Computed properties of TiInF6 (R-3)

The starting structure is a calculated one from the Alexandria database (agm003762285).

Our DFT code relaxed the cell in PBEsol, with our DFT code's soft PAW datasets, plane waves to 420 eV, Gaussian smearing of 0.1 eV. That geometry also served for mBEEF (VASP). A copy was also relaxed with r2SCAN (our DFT code).

Computing times, on virtual CPUs of a shared AMD EPYC server
Method | k-points | One run
PBEsol (our DFT code) | 9×9×9 | 62 s on 1 CPU
r2SCAN (our DFT code) | 9×9×9 | 61 s on 1 CPU
mBEEF (VASP) | 9×9×9 | not given
PBEsol+DMFT (w2dynamics) | 8×8×8 | not given
One run is the wall time to compute the 8-atom cell from scratch, at fixed geometry with those k-points, plus any analysis of its bands, orbitals and charges, which differs between methods. DMFT's k-points and times are for primitive cells, which can have fewer atoms, and one run covers its bands and all the iterations of its loop.

PBEsol often misses the gap of magnetic compounds like this one. mBEEF is a meta-GGA that was fitted to molecules, solids and adsorption together. Bulk TiInF6 was computed with parallel spins. At its relaxed geometry under PBEsol, the lower of two antiparallel starts ends within 15 meV per magnetic atom, so the true order is left open.

Method | Formation energy (eV/atom) | Spin moment per atom (μB) | Volume per atom (Å³) | Bulk modulus (GPa)
PBEsol | −2.888 | 0.12 | 14.44 | 20
r2SCAN | −3.195 | 0.12 | 14.03 | n/a
mBEEF | n/a | 0.12 | n/a | n/a

It has no band gap in PBEsol, and the states at the Fermi level are mainly Ti d. In GPAW, PBEsol gives a volume per atom of 14.11 Å³. The hybrid HSE06 in our DFT code has no result, as its electronic state failed the program's own checks. The hybrid HSE06 in the program VASP has no result, as it failed a test of convergence. Dynamical mean-field theory (PBEsol+DMFT in w2dynamics; U = 4.6 eV and J = 0.57 eV on Ti d; a static U of 12 eV on F p) describes the paramagnet at 600 K. Such results depend on U and J, and a gap is typically 0.6 eV off. The paramagnet is an insulator, whose states are 93% Ti d just below the gap and 61% just above. It has a gap of about 1.7 eV and unscreened d moments of up to 1.0 μB.

At 0 K, PBEsol finds no imaginary vibration at the zone centre, though r2SCAN finds it unstable, with imaginary vibration at the zone centre (down to 885i cm⁻¹). The machine-learned potential SevenNet-l3i5 relaxes the crystal into a higher symmetry, or very nearly so.

The crystal is trigonal (R-3). Its primitive cell in POSCAR format:
TiInF6
1.0
2.6614 1.5365 4.7095
-2.6614 1.5365 4.7095
0 -3.0731 4.7095
F Ti In
6 1 1
Direct
0.1471 0.3744 0.7364
0.8529 0.6256 0.2636
0.3744 0.7364 0.1471
0.6256 0.2636 0.8529
0.7364 0.1471 0.3744
0.2636 0.8529 0.6256
0.5 0.5 0.5
0 0 0